Computed properties of NaLiBa2As2 (P-62m)

This crystal was derived from NaLiBa2Bi2 (P-62m; itself made from NaBaBi by substitution) by replacing Bi by As.

The geometry is from PBE (VASP, 520 eV cutoff) under symmetry constraints. Single-point runs followed with the hybrid HSE06@PBE (GPAW) and r2SCAN (GPAW). Values from the machine-learned potential PET-OMat-S follow a separate relaxation.

Computing times, on virtual CPUs of a shared server
Method | k-points | One run
PBE (VASP) | 3×3×2 | not given
r2SCAN (GPAW) | 3×3×2 | 15 min on 4 CPUs
HSE06@PBE (GPAW) | 2×2×1 | 52 s on 4 CPUs
PET-OMat-S | n/a | under 1 s on 1 CPU
One run is the wall time to compute the 18-atom cell from scratch, at fixed geometry with those k-points, plus any analysis of its bands, orbitals and charges, which differs between methods.

The crystal is hexagonal, P-62m (No. 189), with a = 8.049 Å, c = 9.490 Å. Its sites are Li 3f (0, 0.7758, 0); Na 3g (0, 0.7573, 1/2); Ba 6i (0, 0.4157, 0.243); As 2e (0, 0, 0.227), 2c (1/3, 2/3, 0), 2d (1/3, 2/3, 1/2).

Property | Method and value
Band gap (eV) | PBE gives 0.67, HSE06@PBE gives 1.40, r2SCAN gives 1.10
Formation energy (eV/atom) | PBE gives −0.896, PET-OMat-S gives −0.891
Volume per atom (Å³) | PBE gives 29.58, PET-OMat-S gives 29.55
Bulk modulus (GPa) | PET-OMat-S gives 30
Harmonic-mean electron mass (m_e) | PBE gives 0.188
Harmonic-mean hole mass (m_e) | PBE gives 0.26

In PBE the gap is direct; the valence edge is mainly As p.

At 0 K, PET-OMat-S finds no imaginary vibration in a supercell of 72 atoms.